Relaxed structures: Ge2Sb4Se3Te5

In Ge2Sb4Se3Te5, every Sb atom was replaced by Sc or Bi. Each began in the structure of Ge2Sb4Se3Te5, and the atoms and the lattice relaxed within its symmetry.

Ge2Sb4Se3Te5 (R3m), relaxed in r2SCAN+rVV10 (VASP):
{"group": "R3m", "cell": {"a": 4.156, "c": 78.62}, "sites": [["Ge", "3a", 0, 0, 0.5016], ["Ge", "3a", 0, 0, 0.9978], ["Sb", "3a", 0, 0, 0.0648], ["Sb", "3a", 0, 0, 0.4243], ["Sb", "3a", 0, 0, 0.5747], ["Sb", "3a", 0, 0, 0.934], ["Se", "3a", 0, 0, 0.2857], ["Se", "3a", 0, 0, 0.3532], ["Se", "3a", 0, 0, 0.6488], ["Te", "3a", 0, 0, 0.1491], ["Te", "3a", 0, 0, 0.2182], ["Te", "3a", 0, 0, 0.7083], ["Te", "3a", 0, 0, 0.7804], ["Te", "3a", 0, 0, 0.8591]]}

Ge2Sb4Se3Te5 (R3m), relaxed in optB88-vdW (SIESTA):
{"group": "R3m", "cell": {"a": 4.28, "c": 78.861}, "sites": [["Ge", "3a", 0, 0, 0.0029], ["Ge", "3a", 0, 0, 0.4994], ["Sb", "3a", 0, 0, 0.0654], ["Sb", "3a", 0, 0, 0.4254], ["Sb", "3a", 0, 0, 0.5744], ["Sb", "3a", 0, 0, 0.9347], ["Se", "3a", 0, 0, 0.3523], ["Se", "3a", 0, 0, 0.6469], ["Se", "3a", 0, 0, 0.7133], ["Te", "3a", 0, 0, 0.1415], ["Te", "3a", 0, 0, 0.2182], ["Te", "3a", 0, 0, 0.2911], ["Te", "3a", 0, 0, 0.782], ["Te", "3a", 0, 0, 0.8525]]}

Ge2Sc4Se3Te5 (R3m), unstable to distortion according to a learned potential, relaxed in optB88-vdW (SIESTA):
{"group": "R3m", "cell": {"a": 3.918, "c": 93.744}, "sites": [["Ge", "3a", 0, 0, 0.5003], ["Ge", "3a", 0, 0, 0.9991], ["Sc", "3a", 0, 0, 0.0643], ["Sc", "3a", 0, 0, 0.4289], ["Sc", "3a", 0, 0, 0.5722], ["Sc", "3a", 0, 0, 0.9377], ["Se", "3a", 0, 0, 0.2842], ["Se", "3a", 0, 0, 0.3485], ["Se", "3a", 0, 0, 0.6498], ["Te", "3a", 0, 0, 0.1479], ["Te", "3a", 0, 0, 0.2212], ["Te", "3a", 0, 0, 0.7134], ["Te", "3a", 0, 0, 0.7799], ["Te", "3a", 0, 0, 0.8527]]}

Ge2Bi4Se3Te5 (R3m), relaxed in r2SCAN+rVV10 (VASP):
{"group": "R3m", "cell": {"a": 4.212, "c": 79.788}, "sites": [["Bi", "3a", 0, 0, 0.0637], ["Bi", "3a", 0, 0, 0.4275], ["Bi", "3a", 0, 0, 0.5728], ["Bi", "3a", 0, 0, 0.9364], ["Ge", "3a", 0, 0, 0.0021], ["Ge", "3a", 0, 0, 0.4989], ["Se", "3a", 0, 0, 0.3506], ["Se", "3a", 0, 0, 0.648], ["Se", "3a", 0, 0, 0.7116], ["Te", "3a", 0, 0, 0.143], ["Te", "3a", 0, 0, 0.2165], ["Te", "3a", 0, 0, 0.2933], ["Te", "3a", 0, 0, 0.7845], ["Te", "3a", 0, 0, 0.8511]]}

Ge2Bi4Se3Te5 (R3m), relaxed in optB88-vdW (SIESTA):
{"group": "R3m", "cell": {"a": 4.33, "c": 80.286}, "sites": [["Bi", "3a", 0, 0, 0.0642], ["Bi", "3a", 0, 0, 0.4278], ["Bi", "3a", 0, 0, 0.5726], ["Bi", "3a", 0, 0, 0.9366], ["Ge", "3a", 0, 0, 0.5005], ["Ge", "3a", 0, 0, 0.9975], ["Se", "3a", 0, 0, 0.2887], ["Se", "3a", 0, 0, 0.3518], ["Se", "3a", 0, 0, 0.6484], ["Te", "3a", 0, 0, 0.1478], ["Te", "3a", 0, 0, 0.2158], ["Te", "3a", 0, 0, 0.7075], ["Te", "3a", 0, 0, 0.7841], ["Te", "3a", 0, 0, 0.8566]]}
